Relaxed structures: C10H12Br2CuN4O2

Hydrostatic pressure was applied to C10H12Br2CuN4O2. The atoms and the lattice relaxed at each pressure.

C10H12Br2CuN4O2 (P-1), spin-polarized, relaxed in r2SCAN+D3(BJ) (our DFT code):
{"group": "P-1", "cell": {"a": 3.928, "b": 7.421, "c": 11.378, "alpha": 89.17, "beta": 87.59, "gamma": 80.48}, "sites": [["Br", "2i", 0.07, 0.2272, 0.0985], ["C", "2i", 0.1754, 0.2392, 0.4562], ["C", "2i", 0.3246, 0.202, 0.655], ["C", "2i", 0.3625, 0.0912, 0.7562], ["C", "2i", 0.4571, 0.6742, 0.1471], ["C", "2i", 0.4861, 0.5713, 0.2494], ["Cu", "1d", 0.5, 0, 0], ["H", "2i", 0.025, 0.6414, 0.5317], ["H", "2i", 0.106, 0.1505, 0.3894], ["H", "2i", 0.3029, 0.9541, 0.7578], ["H", "2i", 0.3702, 0.6242, 0.0669], ["H", "2i", 0.4179, 0.4357, 0.2499], ["H", "2i", 0.4204, 0.2834, 0.433], ["N", "2i", 0.4032, 0.3687, 0.6511], ["N", "2i", 0.4676, 0.1554, 0.8541], ["O", "2i", 0.2045, 0.1299, 0.5617]]}

C10H12Br2CuN4O2 (P-1), spin-polarized, relaxed in rVV10 (our DFT code):
{"group": "P-1", "cell": {"a": 3.959, "b": 7.425, "c": 11.405, "alpha": 89.33, "beta": 87.0, "gamma": 79.76}, "sites": [["Br", "2i", 0.064, 0.2357, 0.1021], ["C", "2i", 0.1683, 0.2401, 0.4545], ["C", "2i", 0.3207, 0.2034, 0.6546], ["C", "2i", 0.3578, 0.0924, 0.7561], ["C", "2i", 0.4522, 0.674, 0.1483], ["C", "2i", 0.4824, 0.5708, 0.2509], ["Cu", "1d", 0.5, 0, 0], ["H", "2i", 0.0368, 0.64, 0.5337], ["H", "2i", 0.1047, 0.1488, 0.3879], ["H", "2i", 0.293, 0.9559, 0.7586], ["H", "2i", 0.3609, 0.6246, 0.0686], ["H", "2i", 0.411, 0.4355, 0.252], ["H", "2i", 0.4124, 0.2849, 0.4312], ["N", "2i", 0.4028, 0.3701, 0.6498], ["N", "2i", 0.4676, 0.1558, 0.8537], ["O", "2i", 0.1973, 0.1308, 0.5616]]}

C10H12Br2CuN4O2 (P-1), spin-polarized, relaxed in BEEF-vdW (VASP) (doubtful: it relaxed to a cell whose proportions differ from the given one's by over 8%):
{"group": "P-1", "cell": {"a": 4.294, "b": 7.777, "c": 11.488, "alpha": 89.64, "beta": 86.6, "gamma": 79.1}, "sites": [["Br", "2i", 0.0934, 0.2246, 0.1041], ["C", "2i", 0.1664, 0.2356, 0.4619], ["C", "2i", 0.3188, 0.2007, 0.6595], ["C", "2i", 0.3545, 0.0944, 0.7596], ["C", "2i", 0.4541, 0.6881, 0.1477], ["C", "2i", 0.488, 0.5881, 0.2482], ["Cu", "1d", 0.5, 0, 0], ["H", "2i", 0.0164, 0.6473, 0.5241], ["H", "2i", 0.096, 0.1495, 0.3985], ["H", "2i", 0.2899, 0.9666, 0.7621], ["H", "2i", 0.3632, 0.6435, 0.0699], ["H", "2i", 0.3921, 0.272, 0.4339], ["H", "2i", 0.4214, 0.4605, 0.25], ["N", "2i", 0.3974, 0.3581, 0.6547], ["N", "2i", 0.4657, 0.1519, 0.8547], ["O", "2i", 0.1994, 0.1329, 0.5681]]}

C10H12Br2CuN4O2 (P-1), spin-polarized, relaxed in r2SCAN+D3(BJ)-ATM (our DFT code):
{"group": "P-1", "cell": {"a": 3.944, "b": 7.454, "c": 11.416, "alpha": 89.0, "beta": 87.81, "gamma": 80.71}, "sites": [["Br", "2i", 0.0722, 0.2247, 0.0979], ["C", "2i", 0.1789, 0.2393, 0.4573], ["C", "2i", 0.3253, 0.2025, 0.6558], ["C", "2i", 0.3629, 0.0918, 0.7568], ["C", "2i", 0.4591, 0.6745, 0.1464], ["C", "2i", 0.4884, 0.5715, 0.2483], ["Cu", "1d", 0.5, 0, 0], ["H", "2i", 0.0202, 0.6421, 0.5312], ["H", "2i", 0.1097, 0.151, 0.3907], ["H", "2i", 0.3042, 0.9551, 0.7582], ["H", "2i", 0.3731, 0.6248, 0.0663], ["H", "2i", 0.4217, 0.4361, 0.2487], ["H", "2i", 0.4229, 0.2837, 0.4344], ["N", "2i", 0.4023, 0.3689, 0.6522], ["N", "2i", 0.4669, 0.1555, 0.8546], ["O", "2i", 0.2073, 0.1304, 0.5626]]}

C10H12Br2CuN4O2 (P-1), spin-polarized, relaxed in HSE06+D3(BJ) (our DFT code):
{"group": "P-1", "cell": {"a": 3.96, "b": 7.462, "c": 11.413, "alpha": 89.25, "beta": 88.37, "gamma": 81.3}, "sites": [["Br", "2i", 0.0745, 0.2201, 0.0982], ["C", "2i", 0.1754, 0.2419, 0.4588], ["C", "2i", 0.3213, 0.2059, 0.6568], ["C", "2i", 0.3585, 0.0953, 0.7572], ["C", "2i", 0.458, 0.6735, 0.1448], ["C", "2i", 0.4902, 0.5696, 0.2456], ["Cu", "1d", 0.5, 0, 0], ["H", "2i", 0.0249, 0.6416, 0.531], ["H", "2i", 0.1096, 0.1531, 0.3913], ["H", "2i", 0.2966, 0.9591, 0.7578], ["H", "2i", 0.3675, 0.6252, 0.0645], ["H", "2i", 0.4161, 0.2894, 0.4366], ["H", "2i", 0.4233, 0.4342, 0.245], ["N", "2i", 0.3982, 0.3716, 0.655], ["N", "2i", 0.4654, 0.1577, 0.8549], ["O", "2i", 0.2045, 0.1346, 0.5631]]}

C10H12Br2CuN4O2 (P-1), at 1 GPa, spin-polarized, relaxed in r2SCAN+D3(BJ) (our DFT code):
{"group": "P-1", "cell": {"a": 3.783, "b": 7.254, "c": 11.343, "alpha": 88.85, "beta": 87.55, "gamma": 80.85}, "sites": [["Br", "2i", 0.0587, 0.2319, 0.0969], ["C", "2i", 0.1877, 0.2389, 0.452], ["C", "2i", 0.3286, 0.2034, 0.6521], ["C", "2i", 0.3661, 0.091, 0.7542], ["C", "2i", 0.4558, 0.6668, 0.1491], ["C", "2i", 0.4805, 0.563, 0.2526], ["Cu", "1d", 0.5, 0, 0], ["H", "2i", 0.014, 0.6368, 0.5381], ["H", "2i", 0.1143, 0.1487, 0.3852], ["H", "2i", 0.3072, 0.9501, 0.7562], ["H", "2i", 0.3711, 0.6139, 0.0686], ["H", "2i", 0.4097, 0.4242, 0.2535], ["H", "2i", 0.4468, 0.2804, 0.4302], ["N", "2i", 0.4104, 0.3741, 0.6474], ["N", "2i", 0.4693, 0.1582, 0.8526], ["O", "2i", 0.2056, 0.1289, 0.5588]]}

C10H12Br2CuN4O2 (P-1), at 1 GPa, spin-polarized, relaxed in rVV10 (our DFT code):
{"group": "P-1", "cell": {"a": 3.831, "b": 7.302, "c": 11.328, "alpha": 89.27, "beta": 86.61, "gamma": 79.83}, "sites": [["Br", "2i", 0.0544, 0.2412, 0.1016], ["C", "2i", 0.1717, 0.2397, 0.4505], ["C", "2i", 0.3236, 0.2031, 0.6515], ["C", "2i", 0.3614, 0.091, 0.7538], ["C", "2i", 0.4482, 0.67, 0.1504], ["C", "2i", 0.4752, 0.5664, 0.2542], ["Cu", "1d", 0.5, 0, 0], ["H", "2i", 0.0359, 0.6365, 0.538], ["H", "2i", 0.1033, 0.1476, 0.3837], ["H", "2i", 0.2963, 0.9518, 0.7567], ["H", "2i", 0.3574, 0.6184, 0.0702], ["H", "2i", 0.4003, 0.4292, 0.2557], ["H", "2i", 0.4272, 0.2821, 0.4271], ["N", "2i", 0.4092, 0.3726, 0.646], ["N", "2i", 0.4709, 0.1567, 0.8521], ["O", "2i", 0.1953, 0.1294, 0.5585]]}

C10H12Br2CuN4O2 (P-1), at 1 GPa, spin-polarized, relaxed in r2SCAN+D3(BJ)-ATM (our DFT code):
{"group": "P-1", "cell": {"a": 3.801, "b": 7.273, "c": 11.359, "alpha": 88.8, "beta": 87.64, "gamma": 80.8}, "sites": [["Br", "2i", 0.0606, 0.2313, 0.0968], ["C", "2i", 0.1888, 0.2385, 0.4525], ["C", "2i", 0.3282, 0.2033, 0.6525], ["C", "2i", 0.3649, 0.0912, 0.7546], ["C", "2i", 0.4564, 0.6676, 0.149], ["C", "2i", 0.4813, 0.564, 0.2524], ["Cu", "1d", 0.5, 0, 0], ["H", "2i", 0.012, 0.6373, 0.538], ["H", "2i", 0.1158, 0.1484, 0.3858], ["H", "2i", 0.3055, 0.9508, 0.7567], ["H", "2i", 0.3715, 0.615, 0.0686], ["H", "2i", 0.4106, 0.4256, 0.2533], ["H", "2i", 0.4467, 0.2797, 0.4308], ["N", "2i", 0.4099, 0.3735, 0.6478], ["N", "2i", 0.4683, 0.158, 0.8528], ["O", "2i", 0.2062, 0.129, 0.5593]]}

C10H12Br2CuN4O2 (P-1), at 1 GPa, spin-polarized, relaxed in HSE06+D3(BJ) (our DFT code):
{"group": "P-1", "cell": {"a": 3.82, "b": 7.267, "c": 11.336, "alpha": 89.14, "beta": 87.97, "gamma": 81.23}, "sites": [["Br", "2i", 0.0601, 0.2275, 0.097], ["C", "2i", 0.1844, 0.2405, 0.4537], ["C", "2i", 0.3249, 0.2061, 0.6532], ["C", "2i", 0.3618, 0.094, 0.7547], ["C", "2i", 0.4538, 0.6668, 0.1479], ["C", "2i", 0.4823, 0.5622, 0.2502], ["Cu", "1d", 0.5, 0, 0], ["H", "2i", 0.0187, 0.6375, 0.5376], ["H", "2i", 0.116, 0.1494, 0.3861], ["H", "2i", 0.2989, 0.9541, 0.7563], ["H", "2i", 0.3637, 0.6154, 0.0674], ["H", "2i", 0.4117, 0.4236, 0.2504], ["H", "2i", 0.4379, 0.2855, 0.4323], ["N", "2i", 0.4057, 0.3759, 0.6501], ["N", "2i", 0.4683, 0.1598, 0.8528], ["O", "2i", 0.2041, 0.1325, 0.5595]]}

C10H12Br2CuN4O2 (P-1), at 2 GPa, spin-polarized, relaxed in r2SCAN+D3(BJ) (our DFT code):
{"group": "P-1", "cell": {"a": 3.696, "b": 7.151, "c": 11.291, "alpha": 88.81, "beta": 87.46, "gamma": 80.74}, "sites": [["Br", "2i", 0.0518, 0.2363, 0.0967], ["C", "2i", 0.1929, 0.238, 0.4489], ["C", "2i", 0.329, 0.2034, 0.6501], ["C", "2i", 0.3654, 0.0903, 0.7529], ["C", "2i", 0.4539, 0.6636, 0.1506], ["C", "2i", 0.4752, 0.5597, 0.2551], ["Cu", "1d", 0.5, 0, 0], ["H", "2i", 0.0081, 0.6334, 0.5424], ["H", "2i", 0.1152, 0.1473, 0.382], ["H", "2i", 0.3046, 0.9476, 0.7554], ["H", "2i", 0.3691, 0.609, 0.0699], ["H", "2i", 0.4008, 0.4194, 0.2564], ["H", "2i", 0.4618, 0.2756, 0.4277], ["N", "2i", 0.4154, 0.3759, 0.6446], ["N", "2i", 0.4693, 0.1592, 0.8516], ["O", "2i", 0.2023, 0.1281, 0.5567]]}

C10H12Br2CuN4O2 (P-1), at 2 GPa, spin-polarized, relaxed in rVV10 (our DFT code):
{"group": "P-1", "cell": {"a": 3.745, "b": 7.219, "c": 11.266, "alpha": 89.33, "beta": 86.3, "gamma": 79.92}, "sites": [["Br", "2i", 0.0473, 0.2447, 0.1015], ["C", "2i", 0.1728, 0.2399, 0.4482], ["C", "2i", 0.3255, 0.203, 0.6497], ["C", "2i", 0.3642, 0.0899, 0.7524], ["C", "2i", 0.4448, 0.6674, 0.1514], ["C", "2i", 0.4699, 0.5635, 0.2561], ["Cu", "1d", 0.5, 0, 0], ["H", "2i", 0.0364, 0.6338, 0.54], ["H", "2i", 0.1008, 0.1477, 0.381], ["H", "2i", 0.2989, 0.9489, 0.7554], ["H", "2i", 0.3541, 0.6144, 0.0709], ["H", "2i", 0.3922, 0.4251, 0.2576], ["H", "2i", 0.4362, 0.2808, 0.4246], ["N", "2i", 0.4136, 0.3742, 0.6438], ["N", "2i", 0.4738, 0.1572, 0.8512], ["O", "2i", 0.1932, 0.1285, 0.5566]]}

C10H12Br2CuN4O2 (P-1), at 2 GPa, spin-polarized, relaxed in r2SCAN+D3(BJ)-ATM (our DFT code):
{"group": "P-1", "cell": {"a": 3.711, "b": 7.17, "c": 11.299, "alpha": 88.8, "beta": 87.5, "gamma": 80.72}, "sites": [["Br", "2i", 0.0531, 0.2357, 0.0967], ["C", "2i", 0.1929, 0.2379, 0.4492], ["C", "2i", 0.3287, 0.2034, 0.6503], ["C", "2i", 0.3648, 0.0905, 0.7531], ["C", "2i", 0.4541, 0.6643, 0.1504], ["C", "2i", 0.4757, 0.5605, 0.2549], ["Cu", "1d", 0.5, 0, 0], ["H", "2i", 0.0075, 0.6338, 0.5421], ["H", "2i", 0.1156, 0.1473, 0.3824], ["H", "2i", 0.3039, 0.9482, 0.7556], ["H", "2i", 0.3691, 0.61, 0.0698], ["H", "2i", 0.4016, 0.4207, 0.2561], ["H", "2i", 0.4607, 0.2754, 0.4281], ["N", "2i", 0.4148, 0.3754, 0.6449], ["N", "2i", 0.4689, 0.159, 0.8518], ["O", "2i", 0.2026, 0.1283, 0.557]]}

C10H12Br2CuN4O2 (P-1), at 2 GPa, spin-polarized, relaxed in HSE06+D3(BJ) (our DFT code):
{"group": "P-1", "cell": {"a": 3.725, "b": 7.166, "c": 11.261, "alpha": 89.23, "beta": 87.74, "gamma": 81.24}, "sites": [["Br", "2i", 0.0514, 0.2315, 0.097], ["C", "2i", 0.185, 0.2406, 0.4505], ["C", "2i", 0.3259, 0.206, 0.6508], ["C", "2i", 0.3636, 0.0929, 0.753], ["C", "2i", 0.452, 0.6634, 0.149], ["C", "2i", 0.4782, 0.5584, 0.2523], ["Cu", "1d", 0.5, 0, 0], ["H", "2i", 0.0204, 0.6345, 0.5407], ["H", "2i", 0.1135, 0.1489, 0.3824], ["H", "2i", 0.3011, 0.9507, 0.7546], ["H", "2i", 0.3627, 0.6102, 0.068], ["H", "2i", 0.4054, 0.4181, 0.2526], ["H", "2i", 0.4469, 0.2843, 0.4293], ["N", "2i", 0.4094, 0.378, 0.6474], ["N", "2i", 0.4699, 0.1606, 0.8518], ["O", "2i", 0.2011, 0.1314, 0.5569]]}

C10H12Br2CuN4O2 (P-1), at 4 GPa, spin-polarized, relaxed in r2SCAN+D3(BJ) (our DFT code) (doubtful: two programs disagree under rVV10):
{"group": "P-1", "cell": {"a": 3.574, "b": 7.019, "c": 11.2, "alpha": 88.87, "beta": 87.14, "gamma": 80.68}, "sites": [["Br", "2i", 0.0413, 0.2418, 0.0967], ["C", "2i", 0.1959, 0.2379, 0.4455], ["C", "2i", 0.3301, 0.2033, 0.6476], ["C", "2i", 0.3665, 0.089, 0.7511], ["C", "2i", 0.4496, 0.6596, 0.1521], ["C", "2i", 0.4666, 0.5554, 0.2578], ["Cu", "1d", 0.5, 0, 0], ["H", "2i", 0.005, 0.6285, 0.5461], ["H", "2i", 0.1121, 0.147, 0.3779], ["H", "2i", 0.3039, 0.9437, 0.7542], ["H", "2i", 0.3646, 0.603, 0.0709], ["H", "2i", 0.3871, 0.4134, 0.2594], ["H", "2i", 0.4777, 0.2713, 0.4246], ["N", "2i", 0.4225, 0.3783, 0.6413], ["N", "2i", 0.4713, 0.1601, 0.8506], ["O", "2i", 0.1969, 0.1272, 0.5541]]}

C10H12Br2CuN4O2 (P-1), at 4 GPa, spin-polarized, relaxed in rVV10 (our DFT code) (doubtful: two programs disagree under rVV10):
{"group": "P-1", "cell": {"a": 3.577, "b": 7.135, "c": 11.216, "alpha": 89.08, "beta": 85.95, "gamma": 80.44}, "sites": [["Br", "2i", 0.0378, 0.248, 0.1006], ["C", "2i", 0.1767, 0.2402, 0.4453], ["C", "2i", 0.3293, 0.203, 0.6472], ["C", "2i", 0.3695, 0.0887, 0.7502], ["C", "2i", 0.4398, 0.6639, 0.1532], ["C", "2i", 0.4623, 0.5594, 0.2586], ["Cu", "1d", 0.5, 0, 0], ["H", "2i", 0.0324, 0.6296, 0.5426], ["H", "2i", 0.0931, 0.149, 0.3783], ["H", "2i", 0.3034, 0.9455, 0.7533], ["H", "2i", 0.3489, 0.609, 0.0723], ["H", "2i", 0.3816, 0.4191, 0.2602], ["H", "2i", 0.4565, 0.2768, 0.4208], ["N", "2i", 0.4201, 0.3768, 0.6408], ["N", "2i", 0.4786, 0.1579, 0.8496], ["O", "2i", 0.1912, 0.1276, 0.5541]]}

C10H12Br2CuN4O2 (P-1), at 4 GPa, spin-polarized, relaxed in BEEF-vdW (VASP):
{"group": "P-1", "cell": {"a": 3.749, "b": 7.288, "c": 11.238, "alpha": 89.69, "beta": 86.48, "gamma": 80.06}, "sites": [["Br", "2i", 0.0491, 0.2382, 0.102], ["C", "2i", 0.1738, 0.2402, 0.4485], ["C", "2i", 0.3235, 0.2053, 0.6505], ["C", "2i", 0.3631, 0.093, 0.7524], ["C", "2i", 0.4482, 0.6677, 0.1498], ["C", "2i", 0.4755, 0.5641, 0.2535], ["Cu", "1d", 0.5, 0, 0], ["H", "2i", 0.0276, 0.634, 0.5392], ["H", "2i", 0.0956, 0.1503, 0.3821], ["H", "2i", 0.3, 0.9542, 0.7542], ["H", "2i", 0.358, 0.6161, 0.0694], ["H", "2i", 0.4008, 0.4276, 0.2542], ["H", "2i", 0.4372, 0.2764, 0.424], ["N", "2i", 0.4087, 0.3748, 0.6459], ["N", "2i", 0.4726, 0.1589, 0.8514], ["O", "2i", 0.1928, 0.1315, 0.5567]]}

C10H12Br2CuN4O2 (P-1), at 4 GPa, spin-polarized, relaxed in r2SCAN+D3(BJ)-ATM (our DFT code):
{"group": "P-1", "cell": {"a": 3.583, "b": 7.037, "c": 11.209, "alpha": 88.83, "beta": 87.2, "gamma": 80.68}, "sites": [["Br", "2i", 0.0428, 0.2413, 0.0968], ["C", "2i", 0.1963, 0.2378, 0.4456], ["C", "2i", 0.3298, 0.2034, 0.6478], ["C", "2i", 0.3657, 0.0893, 0.7513], ["C", "2i", 0.4502, 0.6602, 0.152], ["C", "2i", 0.4674, 0.5561, 0.2577], ["Cu", "1d", 0.5, 0, 0], ["H", "2i", 0.0042, 0.629, 0.5461], ["H", "2i", 0.1128, 0.147, 0.3782], ["H", "2i", 0.3027, 0.9444, 0.7543], ["H", "2i", 0.3649, 0.6038, 0.0709], ["H", "2i", 0.3884, 0.4143, 0.2592], ["H", "2i", 0.4774, 0.2711, 0.4248], ["N", "2i", 0.4218, 0.3779, 0.6416], ["N", "2i", 0.4706, 0.16, 0.8507], ["O", "2i", 0.1973, 0.1273, 0.5543]]}

C10H12Br2CuN4O2 (P-1), at 4 GPa, spin-polarized, relaxed in HSE06+D3(BJ) (our DFT code):
{"group": "P-1", "cell": {"a": 3.588, "b": 7.024, "c": 11.177, "alpha": 89.18, "beta": 87.35, "gamma": 81.22}, "sites": [["Br", "2i", 0.04, 0.2377, 0.0966], ["C", "2i", 0.1913, 0.2394, 0.4466], ["C", "2i", 0.3281, 0.2056, 0.648], ["C", "2i", 0.366, 0.0913, 0.751], ["C", "2i", 0.4467, 0.659, 0.1512], ["C", "2i", 0.469, 0.5537, 0.2558], ["Cu", "1d", 0.5, 0, 0], ["H", "2i", 0.0126, 0.6295, 0.5452], ["H", "2i", 0.1115, 0.1476, 0.3783], ["H", "2i", 0.302, 0.9462, 0.7534], ["H", "2i", 0.357, 0.6034, 0.0698], ["H", "2i", 0.3917, 0.4111, 0.2566], ["H", "2i", 0.4685, 0.2775, 0.4254], ["N", "2i", 0.4171, 0.3805, 0.6435], ["N", "2i", 0.473, 0.1617, 0.8503], ["O", "2i", 0.1969, 0.1298, 0.5542]]}
